Computed properties of Li2VNbO6 (P4/m)

This crystal was derived from Li2TaNbO6 (P4/m; itself made from LiTaO3 by substitution) by replacing Ta by V.

We optimised the atoms and lattice with plane-wave PBEsol in VASP, keeping the symmetry. For comparison we relaxed it with the machine-learned potential SevenNet-l3i5.

Computing times, on virtual CPUs of a shared server
Method | k-points | One run
PBEsol (VASP) | 6×6×8 | 5.1 min on 1 CPU
SevenNet-l3i5 | n/a | under 1 s on 1 CPU
One run is the wall time to compute the 10-atom cell from scratch, at fixed geometry with those k-points, plus any analysis of its bands, orbitals and charges, which differs between methods.

A machine-learned potential finds that this structure, once disturbed, distorts and gains at least 105 meV per atom.

data_Li2VNbO6
_symmetry_space_group_name_H-M 'P4/m'
_symmetry_Int_Tables_number 83
_cell_length_a 5.199
_cell_length_b 5.199
_cell_length_c 3.821
_cell_angle_alpha 90
_cell_angle_beta 90
_cell_angle_gamma 90
loop_
_atom_site_label
_atom_site_fract_x
_atom_site_fract_y
_atom_site_fract_z
Li1 0 0.5 0.5
O1 0 0 0.5
O2 0.1845 0.331 0
O3 0.5 0.5 0.5
Nb1 0 0 0
V1 0.5 0.5 0

Li has 8 O at 2.31 to 2.60 Å; Nb has 6 O at 1.91 to 1.97 Å; V has 6 O at 1.86 to 1.91 Å.

At 0 K, SevenNet-l3i5 finds it unstable, with imaginary vibration at the zone centre (down to 424i cm⁻¹).

Property | PBEsol | SevenNet-l3i5
Band gap (eV) | 0.70 | n/a
Formation energy (eV/atom) | −2.394 | n/a
Volume per atom (Å³) | 10.33 | 10.89
Bulk modulus (GPa) | n/a | 142
Harmonic-mean hole mass (m_e) | 1.78 | n/a

In PBEsol the gap is indirect; the valence edge is mainly O p; the conduction edge is mainly V d and Nb d.